Relaxed structures: CaAu4Ag2

Films of CaAu4Ag2 with (101) faces were cut to different thicknesses. Each has the bulk's composition, and bare surfaces. Indices refer to the conventional cell of the ordered crystal (I4/mmm). The in-plane lattice was held at the bulk's, and all atoms relaxed.

The (101) surface of CaAu4Ag2 (I4/mmm), 4.3 Å film, relaxed in r2SCAN:
7
Lattice="5.7187 0.0042 0 -1.2671 5.5765 0 0 0 15.5771" pbc="T T F"
Au 1.222 0.805 6.55
Ag 4.066 1.323 6.601
Au 3.939 4.21 6.55
Ca 1.274 3.55 7.789
Ag 5.468 0.204 8.976
Au 2.593 0.718 9.027
Au 4.328 2.893 9.027

The (101) surface of CaAu4Ag2 (I4/mmm), 4.3 Å film, relaxed in PBEsol:
7
Lattice="5.6554 -0.0001 0 -1.2572 5.5138 0 0 0 15.5771" pbc="T T F"
Au 1.221 0.78 6.568
Ag 4.035 1.292 6.628
Au 3.909 4.15 6.568
Ca 1.257 3.508 7.789
Ag 5.392 0.21 8.949
Au 2.55 0.723 9.01
Au 4.26 2.867 9.01

The (101) surface of CaAu4Ag2 (I4/mmm), 8.5 Å film, relaxed in r2SCAN:
14
Lattice="5.7187 0.0042 0 -1.2671 5.5765 0 0 0 19.8309" pbc="T T F"
Au 1.303 0.733 6.564
Ag 4.061 1.326 6.625
Au 4.027 4.147 6.564
Ca 1.333 3.502 7.829
Ag 5.359 0.291 8.854
Au 2.553 0.734 9.094
Au 4.304 2.929 9.094
Au 0.785 2.144 10.737
Au 2.536 4.339 10.737
Ag -0.271 4.782 10.977
Ca 3.756 1.57 12.002
Ag 1.027 3.747 13.206
Au 1.062 0.925 13.267
Au 3.785 4.34 13.267

The (101) surface of CaAu4Ag2 (I4/mmm), 8.5 Å film, relaxed in PBEsol:
14
Lattice="5.6554 -0.0001 0 -1.2572 5.5138 0 0 0 19.8309" pbc="T T F"
Au 1.283 0.728 6.59
Au 3.974 4.101 6.59
Ag 4.019 1.306 6.661
Ca 1.308 3.468 7.843
Ag 5.301 0.283 8.863
Au 2.518 0.727 9.096
Au 4.249 2.898 9.096
Au 0.779 2.113 10.735
Au 2.511 4.284 10.735
Ag -0.272 4.728 10.968
Ca 3.72 1.543 11.988
Au 1.055 0.91 13.241
Ag 1.01 3.705 13.17
Au 3.745 4.283 13.241

The (101) surface of CaAu4Ag2 (I4/mmm), 12.8 Å film, relaxed in r2SCAN:
21
Lattice="5.7187 0.0042 0 -1.2671 5.5765 0 0 0 24.0848" pbc="T T F"
Au 1.333 0.707 6.544
Au 4.059 4.124 6.544
Ag 4.069 1.32 6.588
Ca 1.341 3.496 7.778
Ag 5.359 0.291 8.813
Au 2.558 0.719 9.094
Au 4.319 2.927 9.094
Au 0.801 2.135 10.748
Au 2.548 4.325 10.748
Ag -0.325 4.825 10.966
Ca 3.815 1.523 12.042
Ag 0.968 3.793 13.119
Au 1.11 0.907 13.336
Au 3.814 4.297 13.336
Au 3.31 0.119 14.991
Au 5.072 2.327 14.991
Ag 2.271 2.754 15.271
Ca -0.697 5.122 16.306
Ag 3.561 1.726 17.497
Au 0.578 2.335 17.541
Au 2.304 4.498 17.541

The (101) surface of CaAu4Ag2 (I4/mmm), 12.8 Å film, relaxed in PBEsol:
21
Lattice="5.6554 -0.0001 0 -1.2572 5.5138 0 0 0 24.0848" pbc="T T F"
Au 1.311 0.703 6.592
Au 4.004 4.08 6.592
Ag 4.026 1.299 6.651
Ca 1.316 3.462 7.814
Ag 5.302 0.282 8.845
Au 2.524 0.711 9.112
Au 4.266 2.894 9.112
Au 0.79 2.109 10.758
Au 2.517 4.274 10.758
Ag -0.324 4.77 10.978
Ca 3.771 1.503 12.042
Ag 0.955 3.75 13.107
Au 1.097 0.896 13.327
Au 3.768 4.245 13.327
Au 3.277 0.111 14.973
Au 5.018 2.294 14.973
Ag 2.241 2.724 15.24
Ca -0.685 5.058 16.271
Ag 3.516 1.706 17.434
Au 0.577 2.303 17.493
Au 2.281 4.44 17.493
